Relaxed structures: Ti2IrCo2PtAl2

In Ti2IrCo2PtAl2, a fraction x of the Pt atoms was replaced by Ni. Every composition used one cell of 16 atoms with 2 of these sites, and the atoms and the lattice relaxed.

Ti2IrCo2PtAl2 (P-4m2), spin-polarized, relaxed in N12 (VASP):
{"group": "P-4m2", "cell": {"a": 4.223, "c": 5.992}, "sites": [["Al", "2g", 0, 0.5, 0.2489], ["Co", "1a", 0, 0, 0], ["Co", "1c", 0.5, 0.5, 0.5], ["Ir", "1b", 0.5, 0.5, 0], ["Pt", "1d", 0, 0, 0.5], ["Ti", "2g", 0, 0.5, 0.7557]]}

Ti4Ir2Co4NiPtAl4 (I-42m), spin-polarized, relaxed in PBEsol (VASP):
{"group": "I-42m", "cell": {"a": 5.952, "c": 11.721}, "sites": [["Al", "8i", 0.2439, 0.2439, 0.1232], ["Co", "4c", 0, 0.5, 0], ["Co", "4e", 0, 0, 0.2546], ["Ir", "4d", 0, 0.5, 0.25], ["Ni", "2a", 0, 0, 0], ["Pt", "2b", 0, 0, 0.5], ["Ti", "8i", 0.2425, 0.2425, 0.8766]]}

Ti4Ir2Co4NiPtAl4 (I-42m), spin-polarized, relaxed in N12 (VASP):
{"group": "I-42m", "cell": {"a": 5.935, "c": 11.764}, "sites": [["Al", "8i", 0.2453, 0.2453, 0.1242], ["Co", "4c", 0, 0.5, 0], ["Co", "4e", 0, 0, 0.2547], ["Ir", "4d", 0, 0.5, 0.25], ["Ni", "2a", 0, 0, 0], ["Pt", "2b", 0, 0, 0.5], ["Ti", "8i", 0.241, 0.241, 0.8771]]}

Ti2IrCo2NiAl2 (P-4m2), spin-polarized, relaxed in r2SCAN (VASP):
{"group": "P-4m2", "cell": {"a": 4.195, "c": 5.929}, "sites": [["Al", "2g", 0, 0.5, 0.2554], ["Co", "1a", 0, 0, 0], ["Co", "1c", 0.5, 0.5, 0.5], ["Ir", "1b", 0.5, 0.5, 0], ["Ni", "1d", 0, 0, 0.5], ["Ti", "2g", 0, 0.5, 0.7457]]}

Ti2IrCo2NiAl2 (P-4m2), spin-polarized, relaxed in PBEsol (VASP):
{"group": "P-4m2", "cell": {"a": 4.178, "c": 5.792}, "sites": [["Al", "2g", 0, 0.5, 0.2569], ["Co", "1a", 0, 0, 0], ["Co", "1c", 0.5, 0.5, 0.5], ["Ir", "1b", 0.5, 0.5, 0], ["Ni", "1d", 0, 0, 0.5], ["Ti", "2g", 0, 0.5, 0.7407]]}

Ti2IrCo2NiAl2 (P-4m2), spin-polarized, relaxed in N12 (VASP):
{"group": "P-4m2", "cell": {"a": 4.172, "c": 5.789}, "sites": [["Al", "2g", 0, 0.5, 0.2536], ["Co", "1a", 0, 0, 0], ["Co", "1c", 0.5, 0.5, 0.5], ["Ir", "1b", 0.5, 0.5, 0], ["Ni", "1d", 0, 0, 0.5], ["Ti", "2g", 0, 0.5, 0.7383]]}
